Relaxed structures: InGa2PAs2

Films of InGa2PAs2 with (100) faces were cut to different thicknesses. Each has the bulk's composition, and bare surfaces. Indices refer to the conventional cell of the ordered crystal (I-4m2). The in-plane lattice was held at the bulk's, and all atoms relaxed.

The (100) surface of InGa2PAs2 (I-4m2), 6.1 Å film, relaxed in PBEsol (Quantum ESPRESSO):
18
Lattice="4.0413 0 0 0 17.2526 0 0 0 17.0418" pbc="T T F"
As 0 10.356 6.235
As 0 15.614 6.163
P 0 4.318 6.387
In 2.021 8.876 6.813
Ga 2.021 3.181 6.901
Ga 2.021 14.448 6.89
As 2.021 1.333 8.521
Ga 0 5.408 8.521
As 2.021 6.865 8.521
Ga 0 11.386 8.521
P 2.021 12.744 8.521
In 0 16.895 8.521
Ga 2.021 3.181 10.141
In 2.021 8.876 10.229
Ga 2.021 14.448 10.152
P 0 4.318 10.655
As 0 10.356 10.807
As 0 15.614 10.879
